Crystal record: Ga3Bi (P63/mmc)

The starting structure is a calculated one from the Alexandria database (agm002151150).

PBEsol: plane-wave DFT (GPAW), gave the structure
PET-OMat-S: machine-learned potential, relaxed for itself
r2SCAN: meta-GGA DFT (GPAW), relaxed for itself

Computing times, on virtual CPUs of a shared Intel Xeon server
Method | k-points | One run
PBEsol (GPAW) | 6×6×8 | 88 s on 2 CPUs
r2SCAN-L (VASP) | 6×6×8 | not given
r2SCAN (GPAW) | 6×6×8 | 7 min on 8 CPUs
PET-OMat-S | n/a | under 1 s on 1 CPU
One run is the wall time to compute the 8-atom cell from scratch, at fixed geometry with those k-points, plus any analysis of its bands, orbitals and charges, which differs between methods.

PBEsol: This metal's phonons change too much with the k-mesh or smearing to give. The density of states is a broadened average over interpolated bands, and can be 20% or more from the value at the Fermi level itself.

The crystal is hexagonal, P63/mmc (No. 194), with a = 6.577 Å, c = 4.647 Å. Its sites are Ga 6h (0.3051, 0.1525, 1/4); Bi 2c (1/3, 2/3, 1/4).

Property | PBEsol | PET-OMat-S | r2SCAN
Formation energy (eV/atom) | 0.058 | 0.089 | 0.186
Volume per atom (Å³) | 21.76 | 23.58 | 22.55
Density of states at E_F (states/eV per atom) | 0.39 | n/a | 0.38
Highest phonon at Γ (cm⁻¹) | n/a | 121 | 166

It has no band gap in PBEsol, and the states at the Fermi level are mainly Ga p, Bi p and Ga s. With 8×8×10 k-points in place of 6×6×8, PBEsol gives a density of states at E_F of 0.33 states/eV per atom. r2SCAN in the program VASP has no result, as it relaxes the parent to another structure.

At 0 K, r2SCAN finds it unstable, with imaginary vibration at the zone centre (down to 39i cm⁻¹). In PBEsol it is unstable against its elements.